Relaxed structures: CdSn5O6

The amount of N in CdSn5O6 was varied, by putting it in place of one O atom (site 2 of 4) in cells of 24 and 12 atoms. In each cell the atoms and the lattice relaxed.

N substituting for O (site 2 of 4) in CdSn5O6 (Pmm2), 8.33% N, relaxed in r2SCAN+D3(BJ) (our DFT code):
24
Lattice="-3.6863 0.2846 -4.7502 3.6863 0.2846 -4.7502 0 -11.6932 0.6969" pbc="T T T"
O 0 -7.363 -8.725
Sn 0 -1.265 -8.476
Cd 0 -5.137 -7.962
Sn 0 -9.227 -7.661
Sn -1.853 0.325 -6.011
Sn 1.853 0.325 -6.011
Sn -1.821 -3.816 -5.632
Sn 1.821 -3.816 -5.632
Sn -1.826 -7.588 -5.158
Sn 1.826 -7.588 -5.158
O -1.915 -1.589 -4.939
O 1.915 -1.589 -4.939
O 0 0.269 -4.879
N 0 -3.501 -4.608
O -1.88 -5.603 -4.459
O 1.88 -5.603 -4.459
O -1.815 -9.525 -4.058
O 1.815 -9.525 -4.058
O 0 -7.586 -3.924
Sn 0 -1.585 -3.746
Cd 0 -5.302 -3.212
Sn 0 -9.507 -2.904
O 0 -3.81 0.174
O 0 -11.617 0.599

N substituting for O (site 2 of 4) in CdSn5O6 (Pmm2), 8.33% N, relaxed in rVV10 (our DFT code):
24
Lattice="-3.8863 0.0764 -4.7977 3.8863 0.0764 -4.7977 0 -11.7483 0.1882" pbc="T T T"
O 0 -3.682 -9.402
Sn 0 -1.722 -8.457
Cd 0 -5.773 -8.381
Sn 0 -9.667 -8.308
Sn -1.951 0.078 -6.015
Sn 1.951 0.078 -6.015
Sn -1.963 -3.918 -5.817
Sn 1.963 -3.918 -5.817
Sn -1.868 -7.756 -5.703
Sn 1.868 -7.756 -5.703
O 0 0.03 -4.902
N 0 -3.702 -4.84
O -2.034 -1.788 -4.839
O 2.034 -1.788 -4.839
O -1.974 -5.847 -4.682
O 1.974 -5.847 -4.682
O -1.884 -9.765 -4.62
O 1.884 -9.765 -4.62
O 0 -7.822 -4.452
Sn 0 -1.864 -3.734
Cd 0 -5.598 -3.559
Sn 0 -9.778 -3.455
O 0 -11.657 0.087
O 0 -8.014 0.086

N substituting for O (site 2 of 4) in CdSn5O6 (Pmm2), 8.33% N, relaxed in LDA (CP2K):
24
Lattice="-3.6179 0.382 -4.7358 3.6179 0.382 -4.7358 0 -11.7696 0.93" pbc="T T T"
Sn 0 -1.063 -8.471
O 0 -7.199 -8.445
Cd 0 -4.939 -7.811
Sn 0 -9.086 -7.398
Sn -1.817 0.431 -6.018
Sn 1.817 0.431 -6.018
Sn -1.779 -3.794 -5.545
Sn 1.779 -3.794 -5.545
O -1.879 -1.514 -4.971
O 1.879 -1.514 -4.971
Sn -1.794 -7.569 -4.94
Sn 1.794 -7.569 -4.94
O 0 0.368 -4.867
N 0 -3.431 -4.483
O -1.843 -5.558 -4.387
O 1.843 -5.558 -4.387
O -1.78 -9.488 -3.826
O 1.78 -9.488 -3.826
O 0 -7.52 -3.672
Sn 0 -1.48 -3.745
Cd 0 -5.214 -3.077
Sn 0 -9.458 -2.652
O 0 -3.843 0.261
O 0 -11.687 0.834

N substituting for O (site 2 of 4) in CdSn5O6 (Pmm2), 16.7% N, relaxed in r2SCAN+D3(BJ) (our DFT code):
12
Lattice="-3.5805 0 0 0 0.4448 -4.7237 0 -12.1315 1.0769" pbc="T T T"
N 0 -3.467 -4.254
O -1.79 -9.755 -3.818
Sn 0 -1.406 -3.804
O 0 -7.779 -3.571
Cd 0 -5.376 -2.889
Sn 0 -9.717 -2.608
Sn -1.79 0.043 -1.359
Sn -1.79 -4.387 -0.59
O -1.79 -1.85 -0.282
Sn -1.79 -8.173 -0.105
O -1.79 -6.178 0.53
O 0 -12.075 0.87

N substituting for O (site 2 of 4) in CdSn5O6 (Pmm2), 16.7% N, relaxed in rVV10 (our DFT code):
12
Lattice="-3.691 0 0 0 0.4675 -4.8665 0 -12.4055 1.142" pbc="T T T"
N 0 -3.548 -4.406
O -1.846 -9.97 -3.895
Sn 0 -1.451 -3.899
O 0 -7.91 -3.649
Cd 0 -5.483 -3.038
Sn 0 -9.906 -2.67
Sn -1.846 0.025 -1.339
Sn -1.846 -4.466 -0.629
O -1.846 -1.917 -0.253
Sn -1.846 -8.346 -0.08
O -1.846 -6.29 0.542
O 0 -12.367 0.969

N substituting for O (site 2 of 4) in CdSn5O6 (Pmm2), 16.7% N, relaxed in LDA (CP2K):
12
Lattice="-3.5481 0 0 0 0.4941 -4.7045 0 -12.102 1.2019" pbc="T T T"
N 0 -3.417 -4.208
Sn 0 -1.364 -3.78
O -1.774 -9.672 -3.667
O 0 -7.684 -3.427
Cd 0 -5.29 -2.838
Sn 0 -9.626 -2.453
Sn -1.774 0.04 -1.346
Sn -1.774 -4.382 -0.567
O -1.774 -1.871 -0.29
Sn -1.774 -8.169 0.002
O -1.774 -6.166 0.536
O 0 -12.048 1.022
